Relaxed structures: In4S3Se3

Biaxial strain was applied to In4S3Se3 in the (001) plane. Positive strain is tensile. Indices refer to the conventional cell of the ordered crystal (P2/m). On the hexagonal axes of the simpler crystal in which S and Se aren't told apart, (001) is of the type {0001}. The atoms and the rest of the lattice relaxed, so that the only stress is the imposed one.

In4S3Se3 (P2/m), unstable to distortion according to a learned potential, relaxed in r2SCAN+D3(BJ):
{"group": "P2/m", "cell": {"a": 6.707, "b": 3.877, "c": 9.344, "beta": 90.93}, "sites": [["In", "2m", 0.3396, 0, 0.1978], ["In", "2n", 0.16, 0.5, 0.808], ["S", "1a", 0, 0, 0], ["S", "2m", 0.3221, 0, 0.6796], ["Se", "1e", 0.5, 0.5, 0], ["Se", "2n", 0.1742, 0.5, 0.3418]]}

In4S3Se3 (P2/m), unstable to distortion according to a learned potential, relaxed in PBE+D3(BJ):
{"group": "P2/m", "cell": {"a": 6.719, "b": 3.889, "c": 9.236, "beta": 91.25}, "sites": [["In", "2m", 0.3406, 0, 0.2002], ["In", "2n", 0.1582, 0.5, 0.8058], ["S", "1a", 0, 0, 0], ["S", "2m", 0.3195, 0, 0.6741], ["Se", "1e", 0.5, 0.5, 0], ["Se", "2n", 0.1771, 0.5, 0.3486]]}

In4S3Se3 (P2/m), -3% biaxial strain in the (001) plane, relaxed in r2SCAN+D3(BJ):
{"group": "P2/m", "cell": {"a": 6.506, "b": 3.761, "c": 9.557, "beta": 91.55}, "sites": [["In", "2m", 0.3415, 0, 0.1956], ["In", "2n", 0.1559, 0.5, 0.8099], ["S", "1a", 0, 0, 0], ["S", "2m", 0.3169, 0, 0.6786], ["Se", "1e", 0.5, 0.5, 0], ["Se", "2n", 0.1801, 0.5, 0.3437]]}

In4S3Se3 (P2/m), -3% biaxial strain in the (001) plane, relaxed in PBE+D3(BJ):
{"group": "P2/m", "cell": {"a": 6.518, "b": 3.773, "c": 9.452, "beta": 91.62}, "sites": [["In", "2m", 0.3413, 0, 0.1979], ["In", "2n", 0.1552, 0.5, 0.8077], ["S", "1a", 0, 0, 0], ["S", "2m", 0.3162, 0, 0.6733], ["Se", "1e", 0.5, 0.5, 0], ["Se", "2n", 0.181, 0.5, 0.3503]]}

In4S3Se3 (P2/m), -1.5% biaxial strain in the (001) plane, relaxed in r2SCAN+D3(BJ):
{"group": "P2/m", "cell": {"a": 6.606, "b": 3.819, "c": 9.45, "beta": 91.12}, "sites": [["In", "2m", 0.3399, 0, 0.1966], ["In", "2n", 0.1586, 0.5, 0.809], ["S", "1a", 0, 0, 0], ["S", "2m", 0.3206, 0, 0.6791], ["Se", "1e", 0.5, 0.5, 0], ["Se", "2n", 0.176, 0.5, 0.3427]]}

In4S3Se3 (P2/m), -1.5% biaxial strain in the (001) plane, relaxed in PBE+D3(BJ):
{"group": "P2/m", "cell": {"a": 6.619, "b": 3.831, "c": 9.346, "beta": 91.45}, "sites": [["In", "2m", 0.341, 0, 0.199], ["In", "2n", 0.1566, 0.5, 0.8068], ["S", "1a", 0, 0, 0], ["S", "2m", 0.3178, 0, 0.6739], ["Se", "1e", 0.5, 0.5, 0], ["Se", "2n", 0.1791, 0.5, 0.3494]]}

In4S3Se3 (P2/m), +1.5% biaxial strain in the (001) plane, relaxed in r2SCAN+D3(BJ):
{"group": "P2/m", "cell": {"a": 6.808, "b": 3.935, "c": 9.235, "beta": 90.88}, "sites": [["In", "2m", 0.34, 0, 0.1992], ["In", "2n", 0.1606, 0.5, 0.807], ["S", "1a", 0, 0, 0], ["S", "2m", 0.3225, 0, 0.68], ["Se", "1e", 0.5, 0.5, 0], ["Se", "2n", 0.1736, 0.5, 0.3411]]}

In4S3Se3 (P2/m), +1.5% biaxial strain in the (001) plane, relaxed in PBE+D3(BJ):
{"group": "P2/m", "cell": {"a": 6.821, "b": 3.948, "c": 9.125, "beta": 91.15}, "sites": [["In", "2m", 0.3406, 0, 0.2016], ["In", "2n", 0.1592, 0.5, 0.8048], ["S", "1a", 0, 0, 0], ["S", "2m", 0.3205, 0, 0.6745], ["Se", "1e", 0.5, 0.5, 0], ["Se", "2n", 0.1758, 0.5, 0.3478]]}

In4S3Se3 (P2/m), +3% biaxial strain in the (001) plane, relaxed in r2SCAN+D3(BJ):
{"group": "P2/m", "cell": {"a": 6.908, "b": 3.994, "c": 9.121, "beta": 90.79}, "sites": [["In", "2m", 0.3401, 0, 0.2007], ["In", "2n", 0.1615, 0.5, 0.8059], ["S", "1a", 0, 0, 0], ["S", "2m", 0.3233, 0, 0.6802], ["Se", "1e", 0.5, 0.5, 0], ["Se", "2n", 0.1727, 0.5, 0.3406]]}

In4S3Se3 (P2/m), +3% biaxial strain in the (001) plane, relaxed in PBE+D3(BJ):
{"group": "P2/m", "cell": {"a": 6.921, "b": 4.006, "c": 9.01, "beta": 91.03}, "sites": [["In", "2m", 0.3405, 0, 0.2031], ["In", "2n", 0.1604, 0.5, 0.8037], ["S", "1a", 0, 0, 0], ["S", "2m", 0.3216, 0, 0.6746], ["Se", "1e", 0.5, 0.5, 0], ["Se", "2n", 0.1745, 0.5, 0.3473]]}

In4S3Se3 (P2/m), +3% biaxial strain in the (001) plane, other dimensions held, relaxed in r2SCAN+D3(BJ):
{"group": "P2/m", "cell": {"a": 6.908, "b": 3.994, "c": 9.345, "beta": 91.08}, "sites": [["In", "2m", 0.3412, 0, 0.1971], ["In", "2n", 0.1603, 0.5, 0.8097], ["S", "1a", 0, 0, 0], ["S", "2m", 0.3211, 0, 0.6865], ["Se", "1e", 0.5, 0.5, 0], ["Se", "2n", 0.1746, 0.5, 0.3344]]}

In4S3Se3 (P2/m), +3% biaxial strain in the (001) plane, other dimensions held, relaxed in PBE+D3(BJ):
{"group": "P2/m", "cell": {"a": 6.921, "b": 4.006, "c": 9.236, "beta": 91.21}, "sites": [["In", "2m", 0.3414, 0, 0.1995], ["In", "2n", 0.1594, 0.5, 0.8074], ["S", "1a", 0, 0, 0], ["S", "2m", 0.32, 0, 0.6808], ["Se", "1e", 0.5, 0.5, 0], ["Se", "2n", 0.1758, 0.5, 0.3412]]}
